Magnetic moments of TbCr2Fe10 (Immm)

The starting structure is Materials Project mp-1217844.

Method
VASP relaxed the atoms and the lattice in PBE, with PBE PAW potentials (Cr_pv, Fe_pv, Tb_3), a 520 eV cutoff, Gaussian smearing of 0.1 eV and 6×6×6 k-points along the computed cell's own vectors. The spins are collinear and spin–orbit coupling is left out, so no moment has an orbital part. An atom's moment is the part within a sphere round it, so the atoms' moments needn't add up to the cell's. In a test, such moments on V to Ni lay typically 0.2 to 0.4 μB from measured ordered moments. In a test, a search of spin orders like the one below ended with antiparallel spins for three in four known antiferromagnets, and with parallel ones for seven in eight ferromagnets.

Computing times, on virtual CPUs of a shared Intel Xeon server
Method | k-points | Work | Runs | Total CPU time
PBE (VASP) | 6×6×6 | 1 cell of 13 atoms, relaxed | 6 | 50 h
A total includes any relaxation, mostly from another method's geometry, and further runs for band edges, spin states, other properties or references, whose cells and meshes can differ.

The 4f electrons of Tb are frozen in the core, as in Tb³⁺, so no computed moment includes theirs. By Hund's rules the free ion has 9 μB, from spin and orbit together, and a crystal's field can lower that. The PBE formation energy is against the pure elements, each relaxed by the same method, and has no fitted corrections. In a test on known compounds, such values lay typically 0.05 eV per atom from measured enthalpies, and over 0.18 in one case of ten. It doesn't show whether the crystal is stable against other compounds.

Structure
The crystal is orthorhombic, Immm (No. 71), with a = 4.661 Å, b = 8.354 Å, c = 8.442 Å. These and the sites are of the conventional cell, and the computed one has 13 atoms.

Element | Site | Position | Spin moment in PBE, without the 4f electrons of Tb (μB)
Cr | 4i | 0, 0, 0.3692 | −0.94
Fe | 4h | 1/2, 0.2256, 0 | 2.02
Fe | 4j | 1/2, 0, 0.2309 | 2.06
Fe | 8k | 1/4, 1/4, 1/4 | 1.74
Fe | 4g | 0, 0.3589, 0 | 2.38
Tb | 2a | 0, 0, 0 | −0.33

Results
Net spin moment of the 13-atom cell, without the 4f electrons of Tb: PBE gives 17.29 μB
Formation energy: PBE gives 0.004 eV/atom
Volume: PBE gives 12.64 Å³ per atom

In PBE the state given has antiparallel spins that don't cancel, and no gap or one of under 0.1 eV. Its spins started with sizes of 3 μB on Cr and 3 μB on Fe. The crystal was first relaxed from a start with parallel spins, and two other patterns of signs were then tried at that geometry. The first state is the one given. The nearest other had antiparallel spins that cancel, and lay 78 meV per atom of Cr or Fe above it. An order that wasn't tried may lie lower. The relaxation kept the symmetry of the atoms and their starting spins. Any distortions of under 0.02 Å were then averaged out.